Relaxed structures: In4Te3

In In4Te3, every Te atom was replaced by S or Se. Each began in the structure of In4Te3, and the atoms and the lattice relaxed within its symmetry.

In4Te3 (R-3m), relaxed in vdW-DF3-opt1 (Quantum ESPRESSO):
{"group": "R-3m", "cell": {"a": 4.339, "c": 38.995}, "sites": [["In", "6c", 0, 0, 0.1414], ["In", "6c", 0, 0, 0.2867], ["Te", "3a", 0, 0, 0], ["Te", "6c", 0, 0, 0.4302]]}

In4Te3 (R-3m), relaxed in optB86b-vdW (VASP):
{"group": "R-3m", "cell": {"a": 4.355, "c": 39.263}, "sites": [["In", "6c", 0, 0, 0.1414], ["In", "6c", 0, 0, 0.2867], ["Te", "3a", 0, 0, 0], ["Te", "6c", 0, 0, 0.4302]]}

In4Te3 (R-3m), relaxed in r2SCAN+SOC (our DFT code):
{"group": "R-3m", "cell": {"a": 4.36, "c": 39.199}, "sites": [["In", "6c", 0, 0, 0.1413], ["In", "6c", 0, 0, 0.2868], ["Te", "3a", 0, 0, 0], ["Te", "6c", 0, 0, 0.4303]]}

In4Te3 (R-3m), relaxed in HSE06 (our DFT code):
{"group": "R-3m", "cell": {"a": 4.349, "c": 39.13}, "sites": [["In", "6c", 0, 0, 0.1414], ["In", "6c", 0, 0, 0.2866], ["Te", "3a", 0, 0, 0], ["Te", "6c", 0, 0, 0.4303]]}

In4S3 (R-3m), unstable to distortion according to a learned potential, relaxed in PBEsol (our DFT code):
{"group": "R-3m", "cell": {"a": 3.931, "c": 36.095}, "sites": [["In", "6c", 0, 0, 0.1372], ["In", "6c", 0, 0, 0.2882], ["S", "3a", 0, 0, 0], ["S", "6c", 0, 0, 0.4289]]}

In4S3 (R-3m), unstable to distortion according to a learned potential, relaxed in optB86b-vdW (VASP):
{"group": "R-3m", "cell": {"a": 3.984, "c": 36.513}, "sites": [["In", "6c", 0, 0, 0.137], ["In", "6c", 0, 0, 0.2883], ["S", "3a", 0, 0, 0], ["S", "6c", 0, 0, 0.4293]]}

In4S3 (R-3m), unstable to distortion according to a learned potential, relaxed in HSE06 (our DFT code):
{"group": "R-3m", "cell": {"a": 3.922, "c": 38.167}, "sites": [["In", "6c", 0, 0, 0.137], ["In", "6c", 0, 0, 0.2889], ["S", "3a", 0, 0, 0], ["S", "6c", 0, 0, 0.4339]]}

In4S3 (R-3m), unstable to distortion according to a learned potential, relaxed in LDA (CP2K):
{"group": "R-3m", "cell": {"a": 3.901, "c": 35.628}, "sites": [["In", "6c", 0, 0, 0.1375], ["In", "6c", 0, 0, 0.288], ["S", "3a", 0, 0, 0], ["S", "6c", 0, 0, 0.4285]]}

In4Se3 (R-3m), relaxed in vdW-DF3-opt1 (Quantum ESPRESSO):
{"group": "R-3m", "cell": {"a": 4.099, "c": 37.308}, "sites": [["In", "6c", 0, 0, 0.1387], ["In", "6c", 0, 0, 0.2877], ["Se", "3a", 0, 0, 0], ["Se", "6c", 0, 0, 0.4295]]}

In4Se3 (R-3m), relaxed in optB86b-vdW (VASP):
{"group": "R-3m", "cell": {"a": 4.126, "c": 37.635}, "sites": [["In", "6c", 0, 0, 0.1387], ["In", "6c", 0, 0, 0.2877], ["Se", "3a", 0, 0, 0], ["Se", "6c", 0, 0, 0.4296]]}

In4Se3 (R-3m), relaxed in r2SCAN+SOC (our DFT code):
{"group": "R-3m", "cell": {"a": 4.116, "c": 37.567}, "sites": [["In", "6c", 0, 0, 0.1387], ["In", "6c", 0, 0, 0.2878], ["Se", "3a", 0, 0, 0], ["Se", "6c", 0, 0, 0.43]]}

In4Se3 (R-3m), relaxed in HSE06 (our DFT code):
{"group": "R-3m", "cell": {"a": 4.088, "c": 38.447}, "sites": [["In", "6c", 0, 0, 0.1385], ["In", "6c", 0, 0, 0.2878], ["Se", "3a", 0, 0, 0], ["Se", "6c", 0, 0, 0.4321]]}

In4Se3 (R-3m), relaxed in LDA (CP2K):
{"group": "R-3m", "cell": {"a": 4.04, "c": 36.704}, "sites": [["In", "6c", 0, 0, 0.1391], ["In", "6c", 0, 0, 0.2874], ["Se", "3a", 0, 0, 0], ["Se", "6c", 0, 0, 0.4291]]}

In4Se3 (R-3m), held on the lattice of In4Te3, relaxed in r2SCAN (our DFT code):
{"group": "R-3m", "cell": {"a": 4.359, "c": 39.182}, "sites": [["In", "6c", 0, 0, 0.136], ["In", "6c", 0, 0, 0.2897], ["Se", "3a", 0, 0, 0], ["Se", "6c", 0, 0, 0.4321]]}

In4Se3 (R-3m), held on the lattice of In4Te3, relaxed in PBEsol (our DFT code):
{"group": "R-3m", "cell": {"a": 4.299, "c": 38.718}, "sites": [["In", "6c", 0, 0, 0.1361], ["In", "6c", 0, 0, 0.2891], ["Se", "3a", 0, 0, 0], ["Se", "6c", 0, 0, 0.4306]]}

In4Se3 (R-3m), held on the lattice of In4Te3, relaxed in optB86b-vdW (VASP):
{"group": "R-3m", "cell": {"a": 4.355, "c": 39.265}, "sites": [["In", "6c", 0, 0, 0.1356], ["In", "6c", 0, 0, 0.2893], ["Se", "3a", 0, 0, 0], ["Se", "6c", 0, 0, 0.4303]]}

In4Se3 (R-3m), held on the lattice of In4Te3, relaxed in HSE06 (our DFT code):
{"group": "R-3m", "cell": {"a": 4.349, "c": 39.129}, "sites": [["In", "6c", 0, 0, 0.1361], ["In", "6c", 0, 0, 0.2902], ["Se", "3a", 0, 0, 0], ["Se", "6c", 0, 0, 0.4345]]}

In4Se3 (R-3m), held on the lattice of In4Te3, relaxed in LDA (CP2K):
{"group": "R-3m", "cell": {"a": 4.278, "c": 38.29}, "sites": [["In", "6c", 0, 0, 0.1362], ["In", "6c", 0, 0, 0.289], ["Se", "3a", 0, 0, 0], ["Se", "6c", 0, 0, 0.4302]]}
